Relaxed structures: ScNiBi

In ScNiBi, every Sc atom was replaced by Y, Er or Lu. Each began in the structure of ScNiBi, and the atoms and the lattice relaxed within its symmetry.

ErNiBi (F-43m), held on the lattice of ScNiBi, spin-polarized, relaxed in PBEsol (VASP):
{"group": "F-43m", "cell": {"a": 6.167}, "sites": [["Bi", "4a", 0, 0, 0], ["Er", "4b", 0, 0, 0.5], ["Ni", "4d", 0.25, 0.25, 0.75]]}

ErNiBi (F-43m), held on the lattice of ScNiBi, spin-polarized, relaxed in r2SCAN (VASP):
{"group": "F-43m", "cell": {"a": 6.222}, "sites": [["Bi", "4a", 0, 0, 0], ["Er", "4b", 0, 0, 0.5], ["Ni", "4d", 0.25, 0.25, 0.75]]}
